Monoclinic NiCrF5 from first principles

The starting structure is that of Cr2F5 (C2/c), with the Cr on one of its sites replaced by Ni.

Method
VASP relaxed the atoms and the lattice in PBE+U, with PBE PAW potentials (F, Cr_pv, Ni_pv), a 520 eV cutoff, Gaussian smearing of 0.05 eV, U = 3.7 eV on Cr d, U = 6.2 eV on Ni d and 5×5×4 k-points along the computed cell's own vectors. r2SCAN was run once at that geometry, with no U, from the same starting spins. Its potential for Cr has the 3p shell in the core. The spins are collinear and spin–orbit coupling is left out, so no moment has an orbital part. An atom's moment is the part within a sphere round it, so the atoms' moments needn't add up to the cell's. In a test, such moments on V to Ni lay typically 0.2 to 0.4 μB from measured ordered moments. In a test, a search of spin orders like the one below ended with antiparallel spins for three in four known antiferromagnets, and with parallel ones for seven in eight ferromagnets.

Computing times, on virtual CPUs of a shared server
Method | k-points | Work | Runs | Total CPU time
PBE+U (VASP) | 5×5×4 | 1 cell of 14 atoms, relaxed | 6 | 8.4 h
r2SCAN (VASP) | 5×5×4 | 1 cell of 14 atoms, fixed geometry | 1 | 61 min
A total includes any relaxation, mostly from another method's geometry, and further runs for band edges, spin states, other properties or references, whose cells and meshes can differ.

A machine-learned potential finds that the relaxed structure, once disturbed, distorts and gains about 12 meV per atom or more. The PBE+U formation energy is against the pure elements, each relaxed by the same method but with no U on Cr or Ni. It includes the fitted corrections of Wang et al. (2021) that the Materials Project uses: −0.462 eV for each F, −1.999 eV for each Cr and −2.541 eV for each Ni. In a test on known compounds, such values lay typically 0.05 eV per atom from measured enthalpies, and over 0.18 in one case of ten. It doesn't show whether the crystal is stable against other compounds.

Structure
The crystal is monoclinic, C2/c (No. 15), with a = 7.404 Å, b = 7.510 Å, c = 7.243 Å, β = 119.7°. These and the sites are of the conventional cell, and the computed one has 14 atoms.

Element | Site | Position | Spin moment in PBE+U (μB) | Spin moment in r2SCAN (μB)
F | 8f | 0.0217, 0.2505, 0.4541 | 0.02 | 0.04
F | 4e | 0, 0.5783, 1/4 | 0.01 | 0.02
F | 8f | 0.3049, 0.4756, 0.1584 | 0.03 | 0.06
Cr | 4b | 0, 1/2, 0 | 2.92 | 2.88
Ni | 4a | 0, 0, 0 | 1.86 | 1.79

Results
Net spin moment of the 14-atom cell: PBE+U gives 10.00 μB, r2SCAN gives 10.00 μB
Formation energy: PBE+U gives −2.669 eV/atom
Volume: PBE+U gives 12.49 Å³ per atom

In PBE+U the state given has parallel spins, and a gap at the computed k-points. Its spins started with sizes of 4 μB on Cr and 3 μB on Ni. The crystal was first relaxed from a start with parallel spins, and two other patterns of signs were then tried at that geometry. The first state is the one given. The nearest other had antiparallel spins that cancel, and lay within 1 meV per atom of Cr or Ni of it, above or below. So small a difference leaves the true order open. The relaxation kept the symmetry of the atoms and their starting spins. Any distortions of under 0.02 Å were then averaged out.